Relaxed structures: Ba6PN2

One point defect at a time was put into Ba6PN2: Ba vacancy (next to 2 N and 1 P); Ba vacancy (next to 3 N); O interstitial. The perfect cell has 36 atoms. Its lattice was held, and the atoms relaxed.

Ba6PN2 (P-1), relaxed in r2SCAN:
{"group": "P-1", "cell": {"a": 4.233, "b": 9.654, "c": 9.727, "alpha": 109.57, "beta": 102.57, "gamma": 90.0}, "sites": [["Ba", "2i", 0.1732, 0.1445, 0.3474], ["Ba", "2i", 0.1763, 0.5353, 0.3529], ["Ba", "2i", 0.4848, 0.7579, 0.9691], ["N", "2i", 0.3257, 0.6577, 0.6514], ["P", "1a", 0, 0, 0]]}

Ba6PN2 (started in P-1), relaxed in PBEsol (doubtful: it relaxed to a cell whose proportions differ from the given one's by over 8%):
{"group": "C2/m", "cell": {"a": 19.023, "b": 4.125, "c": 9.221, "beta": 109.78}, "sites": [["Ba", "4i", 0.0185, 0.5, 0.2528], ["Ba", "4i", 0.1701, 0, 0.1367], ["Ba", "4i", 0.1786, 0, 0.5435], ["N", "4i", 0.1738, 0.5, 0.3419], ["P", "2a", 0, 0, 0]]}

A neutral Ba vacancy (next to 2 N and 1 P) in Ba6PN2 (P-1), 36-atom cell, relaxed in r2SCAN:
35
Lattice="6.3587 2.1165 8.943 -9.4917 6.3495 0.1881 -3.133 -8.466 9.131" pbc="T T T"
Ba -9.882 4.23 2.352
N -7.351 3.778 3.492
Ba -4.874 4.173 4.199
Ba -4.807 0.008 4.287
Ba 1.789 -0.021 4.469
Ba -7.874 1.976 5.129
N -5.4 6.313 5.921
N -5.325 -2.097 6.11
N -5.292 2.047 6.115
Ba -2.647 -2.109 6.925
Ba -2.663 2.106 6.902
Ba -2.742 6.389 6.911
Ba 3.424 2.129 7.582
Ba -5.982 4.235 7.757
Ba -5.907 -4.256 7.913
Ba -5.918 0.007 7.873
P 6.148 2.09 8.907
P -3.075 -4.206 9.136
P -3.109 -0.006 9.134
P -3.159 4.219 9.078
Ba -0.252 0.007 10.392
Ba -0.347 4.347 10.42
Ba -0.278 -4.302 10.469
Ba -3.462 -6.37 11.309
Ba -3.55 2.125 11.311
Ba -3.489 -2.112 11.355
N -0.883 -1.989 12.206
N -0.893 1.988 12.206
N -0.965 -5.902 12.46
Ba 1.557 -2.111 13.278
Ba -8.01 0.051 13.372
Ba -1.443 0.009 13.95
Ba -1.517 -4.091 14.088
N 1.033 -4.137 15.093
Ba 3.675 -4.284 15.927

A neutral Ba vacancy (next to 2 N and 1 P) in Ba6PN2 (P-1), 36-atom cell, relaxed in PBEsol (doubtful: it relaxed to a cell whose proportions differ from the given one's by over 8%):
35
Lattice="6.4655 2.0625 8.6216 -9.5109 6.1876 0.0817 -3.0455 -8.2502 8.7033" pbc="T T T"
Ba -9.867 4.117 2.233
N -7.342 3.683 3.292
Ba -4.865 4.069 3.895
Ba -4.794 0.004 3.979
Ba 1.847 -0.012 4.36
Ba -7.829 1.914 4.923
N -5.32 6.167 5.632
N -5.275 -2.049 5.777
N -5.233 2.002 5.789
Ba -2.58 -2.052 6.489
Ba -2.608 2.052 6.468
Ba -2.686 6.226 6.482
Ba 3.573 2.075 7.368
Ba -5.878 4.128 7.432
Ba -5.815 -0.002 7.543
Ba -5.798 -4.132 7.571
P 6.309 2.041 8.596
P -3.067 4.103 8.641
P -2.986 -4.088 8.686
P -3.022 -0.008 8.692
Ba -0.219 -4.183 9.95
Ba -0.192 0.002 9.859
Ba -0.28 4.206 9.911
Ba -3.359 -6.196 10.863
Ba -3.391 -2.061 10.905
Ba -3.448 2.07 10.864
N -0.78 -1.95 11.661
N -0.787 1.949 11.659
N -0.862 -5.75 11.936
Ba 1.68 -2.058 12.64
Ba -7.912 0.051 12.631
Ba -1.299 0.008 13.397
Ba -1.362 -3.975 13.561
N 1.216 -4.053 14.441
Ba 3.847 -4.175 15.167

A neutral Ba vacancy (next to 3 N) in Ba6PN2 (P-1), 36-atom cell, relaxed in r2SCAN:
35
Lattice="6.3587 2.1165 8.943 -9.4917 6.3495 0.1881 -3.133 -8.466 9.131" pbc="T T T"
P 0.018 0.017 0.086
Ba -9.805 4.234 2.488
N -7.176 3.873 2.99
Ba -4.837 -0.008 4.259
Ba -4.955 4.295 4.345
Ba -7.807 2.113 4.934
N -5.346 2.074 5.995
N -5.336 -2.107 6.066
N -5.015 6.384 6.308
Ba -2.729 -2.135 6.915
Ba -2.773 2.179 6.912
Ba -2.545 6.354 7
Ba 3.551 1.967 7.663
Ba -5.965 0.037 7.826
Ba -6.006 4.474 7.786
Ba -5.992 -4.291 7.858
P -3.188 -4.232 9.124
P -3.129 0.002 9.097
P -3.233 4.214 9.17
Ba -0.262 -4.221 10.243
Ba -0.293 4.175 10.258
Ba -0.346 -0.008 10.48
Ba -9.864 -2.115 10.798
Ba -3.605 -2.116 11.319
Ba -3.625 2.096 11.334
Ba -3.448 -6.339 11.433
N -0.835 -5.988 11.935
N -0.957 -1.996 12.266
N -0.947 1.999 12.256
Ba 1.52 -2.124 13.238
Ba -8.095 -0.083 13.504
Ba -1.446 -4.245 13.882
Ba -1.498 0 14.023
N 1.001 -4.204 15.006
Ba 3.627 -4.276 15.894

A neutral Ba vacancy (next to 3 N) in Ba6PN2 (P-1), 36-atom cell, relaxed in PBEsol (doubtful: it relaxed to a cell whose proportions differ from the given one's by over 8%):
35
Lattice="6.4655 2.0625 8.6216 -9.5109 6.1876 0.0817 -3.0455 -8.2502 8.7033" pbc="T T T"
P 0.004 0.018 0.069
Ba -9.789 4.137 2.373
N -7.192 3.772 2.775
Ba -4.816 -0.002 3.969
Ba -4.927 4.189 4.037
Ba -7.761 2.068 4.714
N -5.287 2.035 5.708
N -5.282 -2.058 5.759
N -4.939 6.208 5.955
Ba -2.671 -2.079 6.502
Ba -2.713 2.128 6.505
Ba -2.487 6.186 6.577
Ba 3.667 1.919 7.423
Ba -5.918 4.333 7.449
Ba -5.896 -4.185 7.544
Ba -5.863 0.04 7.524
P -3.099 -4.122 8.703
P -3.025 0.002 8.677
P -3.159 4.111 8.75
Ba -0.192 -4.081 9.716
Ba -0.232 4.048 9.727
Ba -0.253 -0.01 9.953
Ba -9.814 -2.053 10.155
Ba -3.482 -2.059 10.889
Ba -3.503 2.042 10.906
Ba -3.327 -6.181 10.99
N -0.736 -5.837 11.395
N -0.83 -1.959 11.719
N -0.823 1.958 11.719
Ba 1.651 -2.072 12.62
Ba -7.978 -0.078 12.764
Ba -1.291 -4.146 13.337
Ba -1.335 0 13.481
N 1.173 -4.105 14.379
Ba 3.791 -4.165 15.152

A neutral O interstitial in Ba6PN2 (P-1), 36-atom cell, relaxed in r2SCAN:
37
Lattice="6.3587 2.1165 8.943 -9.4917 6.3495 0.1881 -3.133 -8.466 9.131" pbc="T T T"
Ba -9.769 4.28 2.377
N -7.259 4.008 3.4
Ba -4.763 4.15 4.278
Ba -4.872 -0.022 4.429
Ba 1.846 -0.009 4.722
Ba -7.807 2.119 5.132
N -5.287 2.279 5.983
N -5.309 6.306 6.081
N -5.46 -2.054 6.221
Ba -2.625 6.302 6.906
Ba -2.729 2.049 6.997
Ba -2.823 -2.093 7.062
Ba 3.668 2.137 7.665
Ba -5.931 4.25 7.843
Ba -6.275 -3.947 8.089
Ba -6.194 -0.137 8.086
P -3.366 -4.233 9.197
P -3.105 4.217 9.15
P -12.367 -2.13 9.281
P -3.263 -0.014 9.271
O -6.786 -2.051 9.73
Ba -9.363 -1.863 10.344
Ba -0.44 -4.023 10.425
Ba -0.355 -0.075 10.443
Ba -0.285 4.153 10.481
Ba -4.662 -2.125 11.098
Ba -3.444 -6.423 11.332
Ba -3.559 2.159 11.411
N -0.77 -6.268 12.079
N -0.892 2.051 12.191
N -0.484 -2.094 12.304
Ba 1.71 -2.136 13.427
Ba -7.821 0.038 13.371
Ba -1.487 -0.121 13.849
Ba -1.347 -4.22 13.902
N 1.114 -4.518 14.879
Ba 3.661 -4.176 15.912

A neutral O interstitial in Ba6PN2 (P-1), 36-atom cell, relaxed in PBEsol (doubtful: it relaxed to a cell whose proportions differ from the given one's by over 8%):
37
Lattice="6.4655 2.0625 8.6216 -9.5109 6.1876 0.0817 -3.0455 -8.2502 8.7033" pbc="T T T"
Ba -9.753 4.185 2.254
N -7.173 4.013 3.083
Ba -4.697 4.088 3.953
Ba -4.866 -0.024 4.109
Ba 1.916 0.032 4.644
Ba -7.728 2.114 4.843
N -5.25 2.255 5.632
N -5.207 6.181 5.767
N -5.417 -2.018 5.895
Ba -2.547 6.154 6.502
Ba -2.796 -2.034 6.647
Ba -2.708 1.987 6.584
Ba 3.826 2.096 7.451
Ba -5.83 4.152 7.509
Ba -6.157 -3.928 7.706
Ba -6.154 -0.155 7.747
P -3.019 4.115 8.722
P -3.288 -4.13 8.778
P -12.271 -2.063 8.761
P -3.24 -0.013 8.844
O -6.702 -2.06 9.367
Ba -9.32 -1.989 9.85
Ba -0.369 -3.975 9.895
Ba -0.311 -0.082 9.872
Ba -0.194 4.048 9.906
Ba -4.576 -2.09 10.679
Ba -3.332 -6.269 10.912
Ba -3.435 2.113 10.98
N -0.681 -6.111 11.628
N -0.78 2.016 11.617
N -0.363 -2.046 11.719
Ba -7.708 0.046 12.634
Ba 1.848 -2.079 12.769
Ba -1.343 -0.134 13.271
Ba -1.197 -4.106 13.357
N 1.289 -4.357 14.248
Ba 3.861 -4.054 15.186
